Relaxed structures: CdSnO2

In CdSnO2, every Cd atom was replaced by Mg or Zn. Each began in the structure of CdSnO2, and the atoms and the lattice relaxed within its symmetry.

CdSnO2 (Pmn21), unstable to distortion according to a learned potential, relaxed in r2SCAN (VASP):
{"group": "Pmn2_1", "cell": {"a": 3.276, "b": 11.612, "c": 3.358}, "sites": [["Cd", "2a", 0, 0.6013, 0.4155], ["O", "2a", 0, 0.3984, 0.4138], ["O", "2a", 0, 0.9391, 0.9033], ["Sn", "2a", 0, 0.1214, 0.7673]]}

CdSnO2 (Pmn21), unstable to distortion according to a learned potential, relaxed in PBEsol (VASP):
{"group": "Pmn2_1", "cell": {"a": 3.262, "b": 11.239, "c": 3.34}, "sites": [["Cd", "2a", 0, 0.6041, 0.4195], ["O", "2a", 0, 0.3955, 0.4172], ["O", "2a", 0, 0.935, 0.8879], ["Sn", "2a", 0, 0.1256, 0.7755]]}

MgSnO2 (Pmmn), relaxed in r2SCAN (VASP):
{"group": "Pmmn", "origin": 2, "cell": {"a": 3.071, "b": 3.087, "c": 12.269}, "sites": [["Mg", "2b", 0.25, 0.75, 0.5817], ["O", "2a", 0.25, 0.25, 0.9409], ["O", "2b", 0.25, 0.75, 0.4141], ["Sn", "2a", 0.25, 0.25, 0.1219]]}

MgSnO2 (Pmmn), relaxed in PBEsol (VASP):
{"group": "Pmmn", "origin": 2, "cell": {"a": 3.071, "b": 3.092, "c": 11.861}, "sites": [["Mg", "2b", 0.25, 0.75, 0.5851], ["O", "2a", 0.25, 0.25, 0.9385], ["O", "2b", 0.25, 0.75, 0.4107], ["Sn", "2a", 0.25, 0.25, 0.1263]]}

ZnSnO2 (Pmmn), unstable to distortion according to a learned potential, relaxed in PBEsol (VASP):
{"group": "Pmmn", "origin": 2, "cell": {"a": 3.084, "b": 3.121, "c": 11.31}, "sites": [["O", "2a", 0.25, 0.25, 0.9352], ["O", "2b", 0.25, 0.75, 0.4067], ["Sn", "2a", 0.25, 0.25, 0.1315], ["Zn", "2b", 0.25, 0.75, 0.5888]]}

MgSnO2 (Pmn21), held on the lattice of CdSnO2, relaxed in r2SCAN (VASP):
{"group": "Pmn2_1", "cell": {"a": 3.276, "b": 11.623, "c": 3.358}, "sites": [["Mg", "2a", 0, 0.5798, 0.5031], ["O", "2a", 0, 0.4139, 0.353], ["O", "2a", 0, 0.9395, 0.8898], ["Sn", "2a", 0, 0.1213, 0.754]]}

MgSnO2 (Pmn21), held on the lattice of CdSnO2, relaxed in PBEsol (VASP):
{"group": "Pmn2_1", "cell": {"a": 3.262, "b": 11.236, "c": 3.341}, "sites": [["Mg", "2a", 0, 0.5844, 0.5064], ["O", "2a", 0, 0.4097, 0.3807], ["O", "2a", 0, 0.9353, 0.8634], ["Sn", "2a", 0, 0.1257, 0.7495]]}
